Crystal record: Pb4Zn4S3Te5 (P3m1)

Pb4Zn4S3Te5 was built from Hg4Zn4S3Te5 (P3m1; itself made from ZnTe by substitution) by replacing Hg by Pb.

PBEsol: plane-wave DFT (VASP), gave the structure
MACE-MPA-0: machine-learned potential, relaxed for itself

Computing times, on virtual CPUs of a shared server
Method | k-points | One run
PBEsol (VASP) | 9×9×1 | 5.1 min on 2 CPUs
r2SCAN (VASP) | 9×9×1 | 41 min on 6 CPUs
MACE-MPA-0 | n/a | under 1 s on 1 CPU
One run is the wall time to compute the 16-atom cell from scratch, at fixed geometry with those k-points, plus any analysis of its bands, orbitals and charges, which differs between methods.

An atom moved by 1.0 Å as the cell relaxed, so its bonds may not be those that it was built with. A machine-learned potential finds that this structure, once disturbed, distorts and gains at least 63 meV per atom. The formation energy's elemental references include the S8 molecule.

The crystal is trigonal (P3m1). Its primitive cell in extended XYZ format, in Å:
16
Lattice="3.5832 0 -2.0688 -3.5832 0 -2.0688 0 33.4317 0" pbc="T T T"
S -1.194 4.411 -2.069
S 1.194 7.31 -2.069
S -1.194 19.098 -2.069
Zn 1.194 4.903 -2.069
Zn 1.194 13.105 -2.069
Zn -1.194 16.728 -2.069
Zn 1.194 19.574 -2.069
Te -1.194 12.126 -2.069
Te 1.194 15.77 -2.069
Te 1.194 22.295 -2.069
Te -1.194 27.591 -2.069
Te 1.194 32.858 -2.069
Pb -1.194 1.221 -2.069
Pb -1.194 8.643 -2.069
Pb -1.194 24.091 -2.069
Pb 1.194 29.372 -2.069

At 0 K, MACE-MPA-0 finds a vibration that is very soft or unstable.

Property | Method and value
Formation energy (eV/atom) | PBEsol gives −0.303, MACE-MPA-0 gives −0.391
Volume per atom (Å³) | PBEsol gives 30.98, MACE-MPA-0 gives 33.30

It has no band gap in PBEsol.